TaSbO5 (P1)

TaSbO5 was built from TaNbO5 (Pm; itself made from Ta2O5 by substitution) by replacing Nb by Sb, then rearranging the Sb and Ta atoms into a pattern of space group P1.

How was it computed?
Structure relaxed by PBEsol in the program Quantum ESPRESSO. Also run on that structure: the hybrid HSE06@PBE (GPAW).

Computing times, on virtual CPUs of a shared server
Method | k-points | One run
PBEsol (Quantum ESPRESSO) | 4×3×3 | 5.8 min on 8 CPUs
mBJ (VASP) | 4×3×3 | not given
HSE06@PBE (GPAW) | 2×2×2 | not given
One run is the wall time to compute the 21-atom cell from scratch, at fixed geometry with those k-points, plus any analysis of its bands, orbitals and charges, which differs between methods.

Where are the atoms?
Triclinic, P1 (No. 1), with a = 5.454 Å, b = 6.778 Å, c = 8.591 Å, α = 97.4°, β = 107.8°, γ = 101.6°
O (0.268, 0.793, 0.382), (0.607, 0.803, 0.054), (0.931, 0.779, 0.716), (0.404, 0.186, 0.952), (0.743, 0.225, 0.621), (0.062, 0.194, 0.279), (0.129, 0.864, 0.064), (0.458, 0.871, 0.725), (0.793, 0.871, 0.400), (0.882, 0.115, 0.934), (0.209, 0.117, 0.605), (0.539, 0.123, 0.274), (0.652, 0.494, 0.852), (0.007, 0.493, 0.492), (0.338, 0.494, 0.165)
Sb (0.570, 0.199, 0.784), (0.902, 0.193, 0.451), (0.767, 0.789, 0.883)
Ta (0.242, 0.202, 0.120), (0.428, 0.786, 0.213), (0.095, 0.779, 0.548)

What is known of its stability?
At 0 K, the machine-learned potential MACE-MPA-0 finds no imaginary vibration at the zone centre. In PBEsol another ordering, of space group P1, lies 2 meV/atom lower.

What does the calculation predict?
Band gap (eV): PBEsol gives 1.81, HSE06@PBE gives 3.60
Formation energy (eV/atom): PBEsol gives −2.067
Volume per atom (Å³): PBEsol gives 13.81

In PBEsol the gap is indirect; the valence edge is mainly O p; the conduction edge is mainly Sb s and O p.